Monoclinic CdSSe2 from first principles

CdSSe2 was built from HgTeSe2 (C2/m) by replacing Hg by Cd, then replacing Te by S.

Structure relaxed by r2SCAN in the program VASP. Also run on that structure: rVV10 (Quantum ESPRESSO). Relaxed separately: PBEsol (VASP) and the machine-learned potential SevenNet-0.

Computing times, on virtual CPUs of a shared Intel Xeon server
Method | k-points | One run
r2SCAN (VASP) | 11×11×6 | not given
r2SCAN (GPAW) | 11×11×6 | 2.8 min on 8 CPUs
PBEsol (VASP) | 11×11×6 | not given
rVV10 (Quantum ESPRESSO) | 11×11×6 | not given
revTPSS (VASP) | 11×11×6 | not given
v2-sregTM (VASP) | 11×11×6 | not given
HSE06 (VASP) | 10×10×6 | not given
SevenNet-0 | n/a | under 1 s on 1 CPU
One run is the wall time to compute the 4-atom cell from scratch, at fixed geometry with those k-points, plus any analysis of its bands, orbitals and charges, which differs between methods. HSE06 (VASP) takes its exact exchange from every second k-point along each axis.

A machine-learned potential finds that this structure, once disturbed, distorts and gains at least 127 meV per atom. The formation energy's elemental references include the S8 molecule. The density of states is a broadened average over interpolated bands, and can be 20% or more from the value at the Fermi level itself.

The crystal is monoclinic (C2/m). Its primitive cell in extended XYZ format, in Å:
4
Lattice="3.7559 -1.8396 -0.4466 3.7559 1.8396 -0.4466 -2.8819 0 7.0351" pbc="T T T"
Se -0.948 0 5.198
Se 5.578 0 0.943
S 2.315 0 3.071
Cd 0 0 0

Formation energy (eV/atom): r2SCAN gives −0.087, PBEsol gives −0.077, SevenNet-0 gives −0.018
Volume per atom (Å³): r2SCAN gives 23.12, PBEsol gives 22.36, SevenNet-0 gives 23.93
Bulk modulus (GPa): SevenNet-0 gives 55
Density of states within 0.4 eV of E_F (states/eV per atom): r2SCAN gives 0.09, PBEsol gives 0.13, rVV10 gives 0.13

It has no band gap in r2SCAN, and the states at the Fermi level are mainly Se p and S p.

At 0 K, SevenNet-0 finds it unstable, with imaginary vibration at the zone centre (down to 247i cm⁻¹).